Crystal record: Cu3Si2GeP6 (C2)

Cu3Si2GeP6 was derived from ZnGeP2 (P-4m2) by replacing 66.7% of the Ge by Si in an ordered pattern, then replacing Zn by Cu.

Our DFT code relaxed the cell in r2SCAN, with our DFT code's soft PAW datasets, plane waves to 500 eV, Gaussian smearing of 0.1 eV. That geometry also served for the hybrid HSE06 (our DFT code). A copy was also relaxed with the machine-learned potential SevenNet-l3i5.

Computing times, on virtual CPUs of a shared Intel Xeon server
Method | k-points | One run
r2SCAN (our DFT code) | 7×7×5 | 4.3 min on 2 CPUs
r2SCAN (VASP) | 7×7×5 | not given
LAK (VASP) | 7×7×5 | not given
TASK (VASP) | 7×7×5 | not given
HSE06 (our DFT code) | 7×7×5 | 10 min on 8 CPUs
SevenNet-l3i5 | n/a | 1 s on 1 CPU
One run is the wall time to compute the 12-atom cell from scratch, at fixed geometry with those k-points, plus any analysis of its bands, orbitals and charges, which differs between methods.

The formation energy's elemental references include orthorhombic P. HSE06 tends to make a metal's bands too wide and its moments too large, so a GGA is often nearer to measurement. The density of states is a broadened average over interpolated bands, and can be 20% or more from the value at the Fermi level itself.

Property | r2SCAN | HSE06 | SevenNet-l3i5
Formation energy (eV/atom) | −0.175 | n/a | −0.139
Volume per atom (Å³) | 17.88 | n/a | 18.35
Bulk modulus (GPa) | n/a | n/a | 89
Density of states within 0.4 eV of E_F (states/eV per atom) | 0.32 | 0.26 | n/a

It has no band gap in r2SCAN, and the states at the Fermi level are mainly P p and Cu d. It has none in HSE06 either.

At 0 K, SevenNet-l3i5 finds no imaginary vibration in a supercell of 48 atoms.

{"space_group": "C2 (No. 5)", "abc_angstrom": [12.33, 5.046, 7.553], "angles": [90, 114.05, 90], "sites": [["P", "4c", 0.4987, 0.4232, 0.2441], ["P", "4c", 0.167, 0.4174, 0.0815], ["P", "4c", 0.1703, 0.4094, 0.5853], ["Cu", "4c", 0.1659, 0.1674, 0.3304], ["Cu", "2a", 0, 0.6653, 0], ["Si", "4c", 0.3323, 0.667, 0.1655], ["Ge", "2b", 0, 0.666, 0.5]]}